AuAgGa2 (Cmcm)

AuAgGa2 was derived from CuZnGa2 (P21/m) by replacing Cu by Au, then replacing Zn by Ag.

Method
Structure relaxed by r2SCAN in a DFT program. Relaxed separately: the hybrid HSE06, PBEsol and the machine-learned potential PET-OMat-S.

Computing times, on virtual CPUs of a shared Intel Xeon server
Method | k-points | One run
r2SCAN | 11×5×11 | 3.4 min on 1 CPU
PBEsol | 11×5×11 | 2.4 min on 1 CPU
r2SCAN+SOC | 11×5×11 | 2.2 min on 2 CPUs
HSE06 | 9×4×9 | 75 s on 8 CPUs
PET-OMat-S | n/a | under 1 s on 1 CPU
One run is the wall time to compute the 8-atom cell from scratch, at fixed geometry with those k-points, plus any analysis of its bands, orbitals and charges, which differs between methods.

The cell's proportions changed by 38% as it relaxed. HSE06 tends to make a metal's bands too wide and its moments too large, so a GGA is often nearer to measurement. The density of states is a broadened average over interpolated bands, and can be 20% or more from the value at the Fermi level itself.

Structure
data_AuAgGa2
_symmetry_space_group_name_H-M 'Cmcm'
_symmetry_Int_Tables_number 63
_cell_length_a 3.279
_cell_length_b 10.274
_cell_length_c 8.286
_cell_angle_alpha 90
_cell_angle_beta 90
_cell_angle_gamma 90
loop_
_atom_site_label
_atom_site_fract_x
_atom_site_fract_y
_atom_site_fract_z
Au1 0 0.2368 0.75
Ag1 0 0.0357 0.25
Ga1 0 0.3718 0.0277

Properties
Formation energy (eV/atom): r2SCAN gives −0.056, HSE06 gives −0.099, PBEsol gives −0.113, PET-OMat-S gives −0.100
Volume per atom (Å³): r2SCAN gives 17.45, HSE06 gives 17.66, PBEsol gives 16.94, PET-OMat-S gives 18.29
Density of states at E_F (states/eV per atom): r2SCAN gives 0.29, HSE06 gives 0.26, PBEsol gives 0.29

It has no band gap in r2SCAN. It has none in HSE06 either.

Stability
At 0 K, PET-OMat-S finds it unstable against strain.